Orthorhombic ScHfSi from first principles

This crystal was built from ScNbSi (Fmmm; itself made from Hf2Ga by substitution) by replacing Nb by Hf.

Method
The geometry is from r2SCAN (VASP, 500 eV cutoff) under symmetry constraints. Single-point runs followed with AM05 (Quantum ESPRESSO). Values from PBEsol (VASP) and the machine-learned potential SevenNet-0 follow a separate relaxation.

Computing times, on virtual CPUs of a shared Intel Xeon server
Method | k-points | One run
r2SCAN (VASP) | 10×10×10 | not given
PBEsol (VASP) | 10×10×10 | not given
AM05 (Quantum ESPRESSO) | 10×10×10 | 3.5 min on 6 CPUs
revTPSS (VASP) | 10×10×10 | not given
SevenNet-0 | n/a | under 1 s on 1 CPU
One run is the wall time to compute the 6-atom cell from scratch, at fixed geometry with those k-points, plus any analysis of its bands, orbitals and charges, which differs between methods.

The density of states is a broadened average over interpolated bands, and can be 20% or more from the value at the Fermi level itself.

Properties
Property | Method and value
Formation energy (eV/atom) | r2SCAN gives −0.646, PBEsol gives −0.665, SevenNet-0 gives −0.662
Volume per atom (Å³) | r2SCAN gives 19.24, PBEsol gives 18.72, SevenNet-0 gives 19.28
Bulk modulus (GPa) | SevenNet-0 gives 102
Density of states at E_F (states/eV per atom) | r2SCAN gives 1.10, PBEsol gives 1.16, AM05 gives 1.19

It has no band gap in r2SCAN, and the states at the Fermi level are mainly Sc d and Hf d.

Stability
At 0 K, SevenNet-0 finds no imaginary vibration in a supercell of 48 atoms.

Structure
data_ScHfSi
_symmetry_space_group_name_H-M 'Fmmm'
_symmetry_Int_Tables_number 69
_cell_length_a 5.27
_cell_length_b 9.292
_cell_length_c 9.432
_cell_angle_alpha 90
_cell_angle_beta 90
_cell_angle_gamma 90
loop_
_atom_site_label
_atom_site_fract_x
_atom_site_fract_y
_atom_site_fract_z
Si1 0.25 0.25 0.25
Sc1 0 0.34 0
Hf1 0 0 0.1612